Crystal record: In5AlAs6 (Pm)

The starting structure is that of InAs (F-43m), with 1/6 of the In replaced by Al in one ordered arrangement.

How was it computed?
We optimised the atoms and lattice with plane-wave HSE06 in VASP, keeping the symmetry. For comparison we relaxed it with r2SCAN (VASP) and the machine-learned potential PET-MAD-S 1.6.

Computing times, on virtual CPUs of a shared Intel Xeon server
Method | k-points | One run
HSE06 (VASP) | 2×4×2 | 8.7 min on 16 CPUs
r2SCAN (VASP) | 4×6×3 | 3.6 min on 6 CPUs
mBJ (VASP) | 4×6×3 | 3.4 min on 4 CPUs
r2SCANh (VASP) | 2×4×2 | 6.6 min on 16 CPUs
PET-MAD-S 1.6 | n/a | under 1 s on 1 CPU
One run is the wall time to compute the 12-atom cell from scratch, at fixed geometry with those k-points, plus any analysis of its bands, orbitals and charges, which differs between methods. Semilocal runs correct the energies, forces and stresses of HSE06 (VASP) for a coarse k-mesh, and a single run's time leaves them out.

The HSE06 k-mesh is coarse, which can put its gap about 0.05 eV off.

Where are the atoms?
The crystal is monoclinic, Pm (No. 6), with a = 7.384 Å, b = 4.262 Å, c = 10.443 Å, β = 90.0°. Its sites are Al 1a (0.333, 0, 0.0832); As 1a (0.015, 0, 0.0031), 1a (0.334, 0, 0.3195), 1a (0.665, 0, 0.6706), 1b (0.485, 1/2, 0.0103), 1b (0.832, 1/2, 0.3342), 1b (0.169, 1/2, 0.6619); In 1a (0.663, 0, 0.4176), 1a (0.003, 0, 0.7498), 1b (0.833, 1/2, 0.0828), 1b (0.170, 1/2, 0.4098), 1b (0.497, 1/2, 0.7571).

What does the calculation predict?
Method | Band gap (eV) | Formation energy (eV/atom) | Volume per atom (Å³) | Bulk modulus (GPa)
HSE06 | 0.73 | −0.406 | 27.39 | n/a
r2SCAN | 0.41 | −0.422 | 27.45 | n/a
PET-MAD-S 1.6 | n/a | −0.409 | 27.40 | 57

In HSE06 the valence edge is mainly As p; the conduction edge is mainly As s and In s. BEEF-vdW typically makes a semiconductor's gap 0.9 eV too narrow. BEEF-vdW in the program VASP disagrees on the band gap, giving 0.00 eV. LDA in the program GPAW disagrees on the band gap, giving 0.00 eV. The tight-binding model GFN1-xTB has no result, as it failed a test of convergence.

What is known of its stability?
At 0 K, PET-MAD-S 1.6 finds no imaginary vibration in a supercell of 24 atoms.